Relaxed structures: In2Ga3P4As

Biaxial strain was applied to In2Ga3P4As in the (010) plane. Positive strain is tensile. Indices refer to the conventional cell of the ordered crystal (Imm2). On the tetragonal axes of the simpler crystal in which P and As aren't told apart, (010) is of the type {100}. The atoms and the rest of the lattice relaxed, so that the only stress is the imposed one.

In2Ga3P4As (Imm2), -1.6% biaxial strain in the (010) plane, relaxed in PBE (VASP):
{"group": "Imm2", "cell": {"a": 3.984, "b": 4.089, "c": 28.308}, "sites": [["As", "2b", 0, 0.5, 0.1473], ["Ga", "2a", 0, 0, 0.0043], ["Ga", "2a", 0, 0, 0.1965], ["Ga", "2a", 0, 0, 0.5966], ["In", "2a", 0, 0, 0.4042], ["In", "2a", 0, 0, 0.7965], ["P", "2b", 0, 0.5, 0.3512], ["P", "2b", 0, 0.5, 0.5512], ["P", "2b", 0, 0.5, 0.743], ["P", "2b", 0, 0.5, 0.9593]]}

In2Ga3P4As (Imm2), -0.8% biaxial strain in the (010) plane, relaxed in PBE (VASP):
{"group": "Imm2", "cell": {"a": 4.017, "b": 4.068, "c": 28.538}, "sites": [["As", "2a", 0, 0, 0.1471], ["Ga", "2b", 0, 0.5, 0.0044], ["Ga", "2b", 0, 0.5, 0.1967], ["Ga", "2b", 0, 0.5, 0.5969], ["In", "2b", 0, 0.5, 0.4044], ["In", "2b", 0, 0.5, 0.7968], ["P", "2a", 0, 0, 0.351], ["P", "2a", 0, 0, 0.551], ["P", "2a", 0, 0, 0.7429], ["P", "2a", 0, 0, 0.959]]}

In2Ga3P4As (Imm2), +0.8% biaxial strain in the (010) plane, relaxed in PBE (VASP):
{"group": "Imm2", "cell": {"a": 4.032, "b": 4.081, "c": 28.998}, "sites": [["As", "2b", 0, 0.5, 0.3532], ["Ga", "2a", 0, 0, 0.4028], ["Ga", "2a", 0, 0, 0.8029], ["Ga", "2a", 0, 0, 0.9954], ["In", "2a", 0, 0, 0.2027], ["In", "2a", 0, 0, 0.5953], ["P", "2b", 0, 0.5, 0.1494], ["P", "2b", 0, 0.5, 0.5415], ["P", "2b", 0, 0.5, 0.7573], ["P", "2b", 0, 0.5, 0.9494]]}

In2Ga3P4As (Imm2), +1.6% biaxial strain in the (010) plane, relaxed in PBE (VASP):
{"group": "Imm2", "cell": {"a": 4.015, "b": 4.114, "c": 29.228}, "sites": [["As", "2a", 0, 0, 0.3533], ["Ga", "2b", 0, 0.5, 0.4027], ["Ga", "2b", 0, 0.5, 0.8028], ["Ga", "2b", 0, 0.5, 0.9954], ["In", "2b", 0, 0.5, 0.2025], ["In", "2b", 0, 0.5, 0.5952], ["P", "2a", 0, 0, 0.1496], ["P", "2a", 0, 0, 0.5418], ["P", "2a", 0, 0, 0.7574], ["P", "2a", 0, 0, 0.9495]]}

In2Ga3P4As (Imm2), +1.6% biaxial strain in the (010) plane, other dimensions held, relaxed in PBE (VASP):
{"group": "Imm2", "cell": {"a": 4.049, "b": 4.114, "c": 29.228}, "sites": [["As", "2a", 0, 0, 0.3532], ["Ga", "2b", 0, 0.5, 0.4028], ["Ga", "2b", 0, 0.5, 0.8029], ["Ga", "2b", 0, 0.5, 0.9955], ["In", "2b", 0, 0.5, 0.2026], ["In", "2b", 0, 0.5, 0.5953], ["P", "2a", 0, 0, 0.1494], ["P", "2a", 0, 0, 0.5417], ["P", "2a", 0, 0, 0.7572], ["P", "2a", 0, 0, 0.9494]]}
